TiSiC2 (P-4m2)

TiSiC2 was derived from MoSiC2 (R3m; itself made from SiC by substitution) by rearranging the Si and Mo atoms into a pattern of space group Pm, then replacing Mo by V, then replacing V by Ti.

The DFT code relaxed the cell in PBE, with the DFT code's soft PAW datasets, plane waves to 420 eV, Gaussian smearing of 0.1 eV. That geometry also served for the hybrid HSE06. A copy was also relaxed with the machine-learned potential PET-OMat-S.

Computing times, on virtual CPUs of a shared Intel Xeon (Granite Rapids) server
Method | k-points | One run
PBE | 11×11×8 | 20 s on 1 CPU
r2SCAN | 11×11×8 | 28 s on 1 CPU
HSE06 | 6×6×4 | 2.1 min on 1 CPU
PET-OMat-S | n/a | under 1 s on 1 CPU
One run is the wall time to compute the 4-atom cell from scratch, at fixed geometry with those k-points, plus any analysis of its bands, orbitals and charges, which differs between methods.

The formation energy's elemental references include diamond-cubic C.

The crystal is tetragonal (P-4m2). Its primitive cell in extended XYZ format, in Å:
4
Lattice="-1.5931 -0.9198 2.6188 -1.6001 2.7715 0 -3.2881 -1.8984 -2.667" pbc="T T T"
C -3.22 -1.859 -2.612
C -3.309 -0.063 -0.079
Si -3.263 -1.884 -0.691
Ti -1.622 0.911 -0.667

Ti has 4 C at 2.03 Å; Si has 4 C at 1.92 Å.

Band gap (eV): PBE gives 0.44, HSE06 gives 1.62
Formation energy (eV/atom): PBE gives −0.074, PET-OMat-S gives −0.046
Volume per atom (Å³): PBE gives 11.88, PET-OMat-S gives 11.96
Bulk modulus (GPa): PBE gives 180, PET-OMat-S gives 173
Harmonic-mean electron mass (m_e): PBE gives 0.514
Harmonic-mean hole mass (m_e): PBE gives 1.24

In PBE the gap is direct; the valence edge is mainly C p; the conduction edge is mainly Ti d.

At 0 K, PBE finds no imaginary vibration at the zone centre.